Relaxed structures: Hg2Mg2S3Te

In Hg2Mg2S3Te, a fraction x of the Hg atoms was replaced by Sn. Every composition used one cell of 16 atoms with 4 of these sites, and the atoms and the lattice relaxed.

SnHg3Mg4S6Te2 (I4mm), relaxed in PBEsol (VASP):
{"group": "I4mm", "cell": {"a": 5.267, "c": 26.272}, "sites": [["Hg", "2a", 0, 0, 0.5985], ["Hg", "4b", 0, 0.5, 0.2647], ["Mg", "2a", 0, 0, 0.3689], ["Mg", "2a", 0, 0, 0.8746], ["Mg", "4b", 0, 0.5, 0.4762], ["S", "2a", 0, 0, 0.2734], ["S", "2a", 0, 0, 0.4967], ["S", "2a", 0, 0, 0.7766], ["S", "2a", 0, 0, 0.982], ["S", "4b", 0, 0.5, 0.3839], ["Sn", "2a", 0, 0, 0.0922], ["Te", "4b", 0, 0.5, 0.1437]]}

SnHgMg2S3Te (Imm2), unstable to distortion according to a learned potential, relaxed in PBEsol (VASP):
{"group": "Imm2", "cell": {"a": 5.382, "b": 5.391, "c": 25.249}, "sites": [["Hg", "2a", 0, 0, 0.2365], ["Hg", "2b", 0, 0.5, 0.8991], ["Mg", "2a", 0, 0, 0.0217], ["Mg", "2a", 0, 0, 0.5224], ["Mg", "2b", 0, 0.5, 0.1234], ["Mg", "2b", 0, 0.5, 0.6248], ["S", "2a", 0, 0, 0.1169], ["S", "2a", 0, 0, 0.6198], ["S", "2b", 0, 0.5, 0.0106], ["S", "2b", 0, 0.5, 0.2242], ["S", "2b", 0, 0.5, 0.5186], ["S", "2b", 0, 0.5, 0.7261], ["Sn", "2a", 0, 0, 0.7338], ["Sn", "2b", 0, 0.5, 0.4051], ["Te", "2a", 0, 0, 0.3611], ["Te", "2a", 0, 0, 0.8561]]}

Sn3HgMg4S6Te2 (I4mm), unstable to distortion according to a learned potential, relaxed in PBEsol (VASP):
{"group": "I4mm", "cell": {"a": 5.527, "c": 24.645}, "sites": [["Hg", "2a", 0, 0, 0.6036], ["Mg", "2a", 0, 0, 0.3801], ["Mg", "2a", 0, 0, 0.8765], ["Mg", "4b", 0, 0.5, 0.4805], ["S", "2a", 0, 0, 0.2789], ["S", "2a", 0, 0, 0.4862], ["S", "2a", 0, 0, 0.7765], ["S", "2a", 0, 0, 0.981], ["S", "4b", 0, 0.5, 0.3809], ["Sn", "2a", 0, 0, 0.0933], ["Sn", "4b", 0, 0.5, 0.2671], ["Te", "4b", 0, 0.5, 0.1334]]}

Sn2Mg2S3Te (P4mm), relaxed in r2SCAN (VASP):
{"group": "P4mm", "cell": {"a": 3.802, "c": 14.215}, "sites": [["Mg", "1a", 0, 0, 0.7555], ["Mg", "1b", 0.5, 0.5, 0.9223], ["S", "1a", 0, 0, 0.5773], ["S", "1a", 0, 0, 0.9382], ["S", "1b", 0.5, 0.5, 0.7498], ["Sn", "1a", 0, 0, 0.2047], ["Sn", "1b", 0.5, 0.5, 0.5452], ["Te", "1b", 0.5, 0.5, 0.3069]]}

Sn2Mg2S3Te (P4mm), relaxed in PBEsol (VASP):
{"group": "P4mm", "cell": {"a": 3.78, "c": 13.63}, "sites": [["Mg", "1a", 0, 0, 0.9322], ["Mg", "1b", 0.5, 0.5, 0.7565], ["S", "1a", 0, 0, 0.7526], ["S", "1b", 0.5, 0.5, 0.5707], ["S", "1b", 0.5, 0.5, 0.949], ["Sn", "1a", 0, 0, 0.538], ["Sn", "1b", 0.5, 0.5, 0.1966], ["Te", "1a", 0, 0, 0.3044]]}
